Relaxed structures: V2CrMn

In V2CrMn, one Mn atom in 8 was replaced by Zn or Mo. All runs used one cell of 32 atoms, in which the atoms and the lattice relaxed.

V2CrMn (P4/mmm), relaxed in r2SCAN+rVV10:
{"group": "P4/mmm", "cell": {"a": 4.057, "c": 2.865}, "sites": [["Cr", "1a", 0, 0, 0], ["Mn", "1c", 0.5, 0.5, 0], ["V", "2e", 0, 0.5, 0.5]]}

V2CrMn (P4/mmm), relaxed in HSE12:
{"group": "P4/mmm", "cell": {"a": 4.039, "c": 2.847}, "sites": [["Cr", "1a", 0, 0, 0], ["Mn", "1c", 0.5, 0.5, 0], ["V", "2e", 0, 0.5, 0.5]]}

Zn substituting for Mn in V2CrMn (P4/mmm), 1 in 8, relaxed in r2SCAN:
{"group": "I4/mmm", "cell": {"a": 8.159, "c": 11.518}, "sites": [["Cr", "8f", 0.25, 0.25, 0.25], ["Cr", "8h", 0.2487, 0.2487, 0], ["Mn", "2b", 0, 0, 0.5], ["Mn", "4c", 0, 0.5, 0], ["Mn", "4d", 0, 0.5, 0.25], ["Mn", "4e", 0, 0, 0.2493], ["V", "16n", 0, 0.2494, 0.3758], ["V", "16n", 0, 0.2548, 0.1277], ["Zn", "2a", 0, 0, 0]]}

Zn substituting for Mn in V2CrMn (P4/mmm), 1 in 8, relaxed in PBEsol:
{"group": "I4/mmm", "cell": {"a": 8.109, "c": 11.452}, "sites": [["Cr", "8f", 0.25, 0.25, 0.25], ["Cr", "8h", 0.249, 0.249, 0], ["Mn", "2b", 0, 0, 0.5], ["Mn", "4c", 0, 0.5, 0], ["Mn", "4d", 0, 0.5, 0.25], ["Mn", "4e", 0, 0, 0.2496], ["V", "16n", 0, 0.2494, 0.3758], ["V", "16n", 0, 0.2546, 0.1277], ["Zn", "2a", 0, 0, 0]]}

Zn substituting for Mn in V2CrMn (P4/mmm), 1 in 8, relaxed in r2SCAN+rVV10:
{"group": "I4/mmm", "cell": {"a": 8.139, "c": 11.492}, "sites": [["Cr", "8f", 0.25, 0.25, 0.25], ["Cr", "8h", 0.2486, 0.2486, 0], ["Mn", "2b", 0, 0, 0.5], ["Mn", "4c", 0, 0.5, 0], ["Mn", "4d", 0, 0.5, 0.25], ["Mn", "4e", 0, 0, 0.2493], ["V", "16n", 0, 0.2494, 0.3758], ["V", "16n", 0, 0.2547, 0.1277], ["Zn", "2a", 0, 0, 0]]}

Zn substituting for Mn in V2CrMn (P4/mmm), 1 in 8, relaxed in HSE06:
{"group": "I4/mmm", "cell": {"a": 8.125, "c": 11.435}, "sites": [["Cr", "8f", 0.25, 0.25, 0.25], ["Cr", "8h", 0.2477, 0.2477, 0], ["Mn", "2b", 0, 0, 0.5], ["Mn", "4c", 0, 0.5, 0], ["Mn", "4d", 0, 0.5, 0.25], ["Mn", "4e", 0, 0, 0.2488], ["V", "16n", 0, 0.2484, 0.376], ["V", "16n", 0, 0.2577, 0.129], ["Zn", "2a", 0, 0, 0]]}

Zn substituting for Mn in V2CrMn (P4/mmm), 1 in 8, relaxed in HSE12:
{"group": "I4/mmm", "cell": {"a": 8.121, "c": 11.414}, "sites": [["Cr", "8f", 0.25, 0.25, 0.25], ["Cr", "8h", 0.248, 0.248, 0], ["Mn", "2b", 0, 0, 0.5], ["Mn", "4c", 0, 0.5, 0], ["Mn", "4d", 0, 0.5, 0.25], ["Mn", "4e", 0, 0, 0.2482], ["V", "16n", 0, 0.2477, 0.3762], ["V", "16n", 0, 0.2594, 0.1295], ["Zn", "2a", 0, 0, 0]]}

Mo substituting for Mn in V2CrMn (P4/mmm), 1 in 8, relaxed in r2SCAN:
{"group": "I4/mmm", "cell": {"a": 8.173, "c": 11.552}, "sites": [["Cr", "8f", 0.25, 0.25, 0.25], ["Cr", "8h", 0.248, 0.248, 0.5], ["Mn", "2b", 0, 0, 0.5], ["Mn", "4c", 0, 0.5, 0], ["Mn", "4d", 0, 0.5, 0.25], ["Mn", "4e", 0, 0, 0.2526], ["Mo", "2a", 0, 0, 0], ["V", "16n", 0, 0.2487, 0.3755], ["V", "16n", 0, 0.2546, 0.1272]]}

Mo substituting for Mn in V2CrMn (P4/mmm), 1 in 8, relaxed in PBEsol:
{"group": "I4/mmm", "cell": {"a": 8.124, "c": 11.481}, "sites": [["Cr", "8f", 0.25, 0.25, 0.25], ["Cr", "8h", 0.2478, 0.2478, 0.5], ["Mn", "2b", 0, 0, 0.5], ["Mn", "4c", 0, 0.5, 0], ["Mn", "4d", 0, 0.5, 0.25], ["Mn", "4e", 0, 0, 0.2526], ["Mo", "2a", 0, 0, 0], ["V", "16n", 0, 0.2488, 0.3755], ["V", "16n", 0, 0.2543, 0.1271]]}

Mo substituting for Mn in V2CrMn (P4/mmm), 1 in 8, relaxed in r2SCAN+rVV10:
{"group": "I4/mmm", "cell": {"a": 8.153, "c": 11.525}, "sites": [["Cr", "8f", 0.25, 0.25, 0.25], ["Cr", "8h", 0.2479, 0.2479, 0.5], ["Mn", "2b", 0, 0, 0.5], ["Mn", "4c", 0, 0.5, 0], ["Mn", "4d", 0, 0.5, 0.25], ["Mn", "4e", 0, 0, 0.2526], ["Mo", "2a", 0, 0, 0], ["V", "16n", 0, 0.2487, 0.3755], ["V", "16n", 0, 0.2546, 0.1272]]}

Mo substituting for Mn in V2CrMn (P4/mmm), 1 in 8, relaxed in HSE06:
{"group": "I4/mmm", "cell": {"a": 8.126, "c": 11.485}, "sites": [["Cr", "8f", 0.25, 0.25, 0.25], ["Cr", "8h", 0.2484, 0.2484, 0.5], ["Mn", "2b", 0, 0, 0.5], ["Mn", "4c", 0, 0.5, 0], ["Mn", "4d", 0, 0.5, 0.25], ["Mn", "4e", 0, 0, 0.2525], ["Mo", "2a", 0, 0, 0], ["V", "16n", 0, 0.2483, 0.3757], ["V", "16n", 0, 0.2555, 0.1278]]}

Mo substituting for Mn in V2CrMn (P4/mmm), 1 in 8, relaxed in HSE12:
{"group": "I4/mmm", "cell": {"a": 8.113, "c": 11.471}, "sites": [["Cr", "8f", 0.25, 0.25, 0.25], ["Cr", "8h", 0.2486, 0.2486, 0.5], ["Mn", "2b", 0, 0, 0.5], ["Mn", "4c", 0, 0.5, 0], ["Mn", "4d", 0, 0.5, 0.25], ["Mn", "4e", 0, 0, 0.2524], ["Mo", "2a", 0, 0, 0], ["V", "16n", 0, 0.2482, 0.3758], ["V", "16n", 0, 0.256, 0.1282]]}
